Relaxed structures: HfWN2

Films of HfWN2 with (11-20) faces were cut to different thicknesses. Each has the bulk's composition, and bare surfaces. Indices refer to the conventional cell of the ordered crystal (P-6m2). The in-plane lattice was held at the bulk's, and all atoms relaxed.

HfWN2 (P-6m2), relaxed in LDA:
{"group": "P-6m2", "cell": {"a": 2.9, "c": 5.804}, "sites": [["Hf", "1e", "2/3", "1/3", 0], ["N", "2h", "1/3", "2/3", 0.2725], ["W", "1f", "2/3", "1/3", 0.5]]}

The (11-20) surface of HfWN2 (P-6m2), 4.4 Å film, relaxed in LDA:
12
Lattice="5.8043 0 0 0 5.0226 0 0 0 15.9002" pbc="T T F"
Hf 0 4.306 6.483
N 1.541 0.73 6.642
N 4.263 0.73 6.642
W 2.902 4.29 6.678
Hf 0 1.61 7.95
W 2.902 1.751 7.95
N 1.459 3.331 7.95
N 4.345 3.331 7.95
W 2.902 4.29 9.222
N 1.541 0.73 9.258
N 4.263 0.73 9.258
Hf 0 4.306 9.417

The (11-20) surface of HfWN2 (P-6m2), 5.8 Å film, relaxed in LDA:
16
Lattice="5.8043 0 0 0 5.0226 0 0 0 17.3503" pbc="T T F"
Hf 0 4.288 6.441
N 1.525 0.711 6.66
N 4.279 0.711 6.66
W 2.902 4.308 6.695
Hf 0 1.668 7.869
W 2.902 1.699 7.933
N 1.514 3.353 7.934
N 4.29 3.353 7.934
N 1.514 0.842 9.417
N 4.29 0.842 9.417
W 2.902 4.21 9.417
Hf 0 4.179 9.482
W 2.902 1.797 10.655
N 1.525 3.222 10.69
N 4.279 3.222 10.69
Hf 0 1.776 10.909

The (11-20) surface of HfWN2 (P-6m2), 7.3 Å film, relaxed in LDA:
20
Lattice="5.8043 0 0 0 5.0226 0 0 0 18.8004" pbc="T T F"
Hf 0 4.298 6.428
N 1.542 0.703 6.655
N 4.262 0.703 6.655
W 2.902 4.285 6.676
Hf 0 1.661 7.841
W 2.902 1.707 7.946
N 1.541 3.343 7.963
N 4.264 3.343 7.963
N 1.547 0.877 9.4
N 4.258 0.877 9.4
Hf 0 4.209 9.4
W 2.902 4.178 9.4
N 1.541 3.343 10.838
N 4.264 3.343 10.838
W 2.902 1.707 10.854
Hf 0 1.661 10.959
N 1.542 0.703 12.145
N 4.262 0.703 12.145
W 2.902 4.285 12.124
Hf 0 4.298 12.373

The (11-20) surface of HfWN2 (P-6m2), 8.7 Å film, relaxed in LDA:
24
Lattice="5.8043 0 0 0 5.0226 0 0 0 20.2505" pbc="T T F"
Hf 0 4.296 6.419
N 1.539 0.701 6.651
N 4.265 0.701 6.651
W 2.902 4.281 6.688
Hf 0 1.666 7.825
W 2.902 1.708 7.932
N 1.547 3.345 7.972
N 4.258 3.345 7.972
N 1.555 0.857 9.402
N 4.249 0.857 9.402
Hf 0 4.191 9.391
W 2.902 4.188 9.428
W 2.902 1.676 10.823
N 1.555 3.368 10.849
N 4.249 3.368 10.849
Hf 0 1.679 10.859
N 1.547 0.834 12.279
N 4.258 0.834 12.279
W 2.902 4.219 12.319
Hf 0 4.177 12.426
W 2.902 1.77 13.562
N 1.539 3.212 13.6
N 4.265 3.212 13.6
Hf 0 1.785 13.832
